Crystal record: Ag3AuCu2Sn2 (Amm2)

The starting structure is that of Cu3Sn (P6_3/mmc), with 1/2 of the Cu replaced by Ag and 1/6 of the Cu replaced by Au in one ordered arrangement.

How was it computed?
We optimised the atoms and lattice with plane-wave PBEsol in VASP, keeping the symmetry. For comparison we relaxed it with the machine-learned potential PET-OMat-S and rSCAN (VASP).

Computing times, on virtual CPUs of a shared server
Method | k-points | One run
PBEsol (VASP) | 9×8×8 | 2.1 min on 4 CPUs
rSCAN (VASP) | 9×8×8 | 2.8 min on 16 CPUs
PET-OMat-S | n/a | under 1 s on 1 CPU
One run is the wall time to compute the 8-atom cell from scratch, at fixed geometry with those k-points, plus any analysis of its bands, orbitals and charges, which differs between methods.

The density of states is a broadened average over interpolated bands, and can be 20% or more from the value at the Fermi level itself.

Where are the atoms?
data_Ag3AuCu2Sn2
_symmetry_space_group_name_H-M 'Amm2'
_symmetry_Int_Tables_number 38
_cell_length_a 4.595
_cell_length_b 5.923
_cell_length_c 9.942
_cell_angle_alpha 90
_cell_angle_beta 90
_cell_angle_gamma 90
loop_
_atom_site_label
_atom_site_fract_x
_atom_site_fract_y
_atom_site_fract_z
Cu1 0.5 0.2231 0.0815
Ag1 0 0.2558 0.4227
Ag2 0 0 0.1644
Sn1 0.5 0 0.3367
Sn2 0 0 0.6611
Au1 0.5 0 0.8293

What is known of its stability?
At 0 K, PET-OMat-S finds a vibration that is very soft or unstable.

What does the calculation predict?
Property | PBEsol | PET-OMat-S | rSCAN
Formation energy (eV/atom) | −0.006 | 0.014 | n/a
Volume per atom (Å³) | 16.91 | 18.00 | 17.41
Bulk modulus (GPa) | n/a | 83 | n/a
Density of states at E_F (states/eV per atom) | 0.27 | n/a | 0.26

It has no band gap in PBEsol.